Orthorhombic AsSbSeTe2 from first principles

This crystal was derived from BiSbSeTe2 (Imm2; itself made from Sb2Te3 by substitution) by replacing Bi by As.

We optimised the atoms and lattice with plane-wave PBEsol in VASP, keeping the symmetry. For comparison we relaxed it with the machine-learned potential MACE-MPA-0.

Computing times, on virtual CPUs of a shared server
Method | k-points | One run
PBEsol (VASP) | 8×8×8 | 4.2 min on 2 CPUs
r2SCAN+D3(BJ) (VASP) | 8×8×8 | 4.4 min on 4 CPUs
MACE-MPA-0 | n/a | under 1 s on 1 CPU
One run is the wall time to compute the 10-atom cell from scratch, at fixed geometry with those k-points, plus any analysis of its bands, orbitals and charges, which differs between methods.

A machine-learned potential finds that this structure, once disturbed, distorts and gains at least 11 meV per atom. The density of states is a broadened average over interpolated bands, and can be 20% or more from the value at the Fermi level itself.

The crystal is orthorhombic (Imm2). Its primitive cell in POSCAR format:
AsSbSeTe2
1.0
-4.215 0 0
0 5.9794 0
2.1075 -2.9897 -10.5723
Se Sb Te As
2 2 4 2
Direct
0.3035 0.3035 0.6069
0.4965 0.9965 0.9931
0.8974 0.3974 0.7949
0.7024 0.2024 0.4048
0.8911 0.8911 0.7821
0.1024 0.1024 0.2048
0.6989 0.6989 0.3979
0.5036 0.5036 0.0072
0.103 0.603 0.2059
0.3013 0.8013 0.6025

Property | Method and value
Formation energy (eV/atom) | PBEsol gives 0.027, MACE-MPA-0 gives 0.011
Volume per atom (Å³) | PBEsol gives 26.65, MACE-MPA-0 gives 28.07
Density of states at E_F (states/eV per atom) | PBEsol gives 0.60

It has no band gap in PBEsol.

At 0 K, MACE-MPA-0 finds it unstable, with imaginary vibration at the zone centre (down to 73i cm⁻¹). In PBEsol it is unstable against its elements.